Relaxed structures: TaNbN2

In TaNbN2, every N atom was replaced by C or P. Each began in the structure of TaNbN2, and the atoms and the lattice relaxed within its symmetry.

TaNbN2 (P3m1), unstable to distortion according to a learned potential, relaxed in PBE (CP2K):
{"group": "P3m1", "cell": {"a": 3.175, "c": 6.045}, "sites": [["N", "1b", "1/3", "2/3", 0.365], ["N", "1c", "2/3", "1/3", 0.8486], ["Nb", "1b", "1/3", "2/3", 0.0307], ["Ta", "1c", "2/3", "1/3", 0.5258]]}

TaNbP2 (P3m1), unstable to distortion according to a learned potential, relaxed in PBE (CP2K):
{"group": "P3m1", "cell": {"a": 3.433, "c": 7.697}, "sites": [["Nb", "1b", "1/3", "2/3", 0.0354], ["P", "1b", "1/3", "2/3", 0.3513], ["P", "1c", "2/3", "1/3", 0.8484], ["Ta", "1c", "2/3", "1/3", 0.5349]]}
